Relaxed structures: Sc2Si2O7

In Sc2Si2O7, every Sc atom was replaced by Ti or La. Each began in the structure of Sc2Si2O7, and the atoms and the lattice relaxed within its symmetry.

Sc2Si2O7 (C2/m), relaxed in PBEsol (GPAW):
{"group": "C2/m", "cell": {"a": 6.487, "b": 8.505, "c": 4.713, "beta": 102.63}, "sites": [["O", "2c", 0, 0, 0.5], ["O", "4i", 0.1017, 0.5, 0.2777], ["O", "8j", 0.2369, 0.1596, 0.2114], ["Sc", "4g", 0, 0.3095, 0], ["Si", "4i", 0.2272, 0, 0.407]]}

Ti2Si2O7 (C2/m), spin-polarized, relaxed in PBEsol (GPAW) (doubtful):
{"group": "C2/m", "cell": {"a": 6.321, "b": 8.111, "c": 4.831, "beta": 101.58}, "sites": [["O", "2c", 0, 0, 0.5], ["O", "4i", 0.1008, 0.5, 0.2902], ["O", "8j", 0.2376, 0.1659, 0.2054], ["Si", "4i", 0.2285, 0, 0.4005], ["Ti", "4g", 0, 0.3223, 0]]}

La2Si2O7 (C2/m), relaxed in PBEsol (GPAW):
{"group": "C2/m", "cell": {"a": 7.254, "b": 9.465, "c": 4.781, "beta": 100.9}, "sites": [["La", "4g", 0, 0.3027, 0], ["O", "2c", 0, 0, 0.5], ["O", "4i", 0.1312, 0.5, 0.2833], ["O", "8j", 0.2359, 0.1436, 0.232], ["Si", "4i", 0.2138, 0, 0.4185]]}

Ti2Si2O7 (C2/m), held on the lattice of Sc2Si2O7, spin-polarized, relaxed in PBEsol (GPAW):
{"group": "C2/m", "cell": {"a": 6.487, "b": 8.505, "c": 4.713, "beta": 102.63}, "sites": [["O", "2c", 0, 0, 0.5], ["O", "4i", 0.1031, 0.5, 0.2841], ["O", "8j", 0.2351, 0.1597, 0.1989], ["Si", "4i", 0.2233, 0, 0.397], ["Ti", "4g", 0, 0.3204, 0]]}
